Relaxed structures: CoCuSb6

A uniaxial stress strained CoCuSb6 along [010]. Positive strain is tensile. Indices refer to the conventional cell of the ordered crystal (Pmn21). The atoms and the rest of the lattice relaxed, so that the only stress is the imposed one.

CoCuSb6 (Pmn21), +1.5% uniaxial strain along [010], relaxed in PBE+D3(BJ) (VASP):
{"group": "Pmn2_1", "cell": {"a": 4.019, "b": 8.358, "c": 10.726}, "sites": [["Co", "2a", 0, 0.3582, 0.0153], ["Cu", "2a", 0, 0.8506, 0.4771], ["Sb", "2a", 0, 0.0824, 0.1366], ["Sb", "2a", 0, 0.1549, 0.4149], ["Sb", "2a", 0, 0.1798, 0.8094], ["Sb", "2a", 0, 0.5372, 0.3855], ["Sb", "2a", 0, 0.6345, 0.677], ["Sb", "2a", 0, 0.6614, 0.0843]]}

CoCuSb6 (Pmn21), +3% uniaxial strain along [010], relaxed in PBE+D3(BJ) (VASP):
{"group": "Pmn2_1", "cell": {"a": 4.012, "b": 8.482, "c": 10.605}, "sites": [["Co", "2a", 0, 0.3564, 0.0143], ["Cu", "2a", 0, 0.8496, 0.4746], ["Sb", "2a", 0, 0.0803, 0.1348], ["Sb", "2a", 0, 0.1543, 0.4161], ["Sb", "2a", 0, 0.1804, 0.8072], ["Sb", "2a", 0, 0.5352, 0.3862], ["Sb", "2a", 0, 0.6407, 0.6786], ["Sb", "2a", 0, 0.6557, 0.0882]]}

CoCuSb6 (Pmn21), +4.5% uniaxial strain along [010], relaxed in PBE+D3(BJ) (VASP):
{"group": "Pmn2_1", "cell": {"a": 3.992, "b": 8.605, "c": 10.517}, "sites": [["Co", "2a", 0, 0.3539, 0.0138], ["Cu", "2a", 0, 0.8484, 0.4729], ["Sb", "2a", 0, 0.0769, 0.1326], ["Sb", "2a", 0, 0.1523, 0.4157], ["Sb", "2a", 0, 0.1816, 0.8049], ["Sb", "2a", 0, 0.5334, 0.3871], ["Sb", "2a", 0, 0.6466, 0.6805], ["Sb", "2a", 0, 0.6486, 0.0925]]}

CoCuSb6 (Pmn21), +4.5% uniaxial strain along [010], other dimensions held, relaxed in PBE+D3(BJ) (VASP):
{"group": "Pmn2_1", "cell": {"a": 4.018, "b": 8.605, "c": 10.885}, "sites": [["Co", "2a", 0, 0.3595, 0.0153], ["Cu", "2a", 0, 0.8497, 0.4769], ["Sb", "2a", 0, 0.0911, 0.1369], ["Sb", "2a", 0, 0.1529, 0.4178], ["Sb", "2a", 0, 0.184, 0.8139], ["Sb", "2a", 0, 0.5368, 0.3866], ["Sb", "2a", 0, 0.6316, 0.6742], ["Sb", "2a", 0, 0.6601, 0.0786]]}
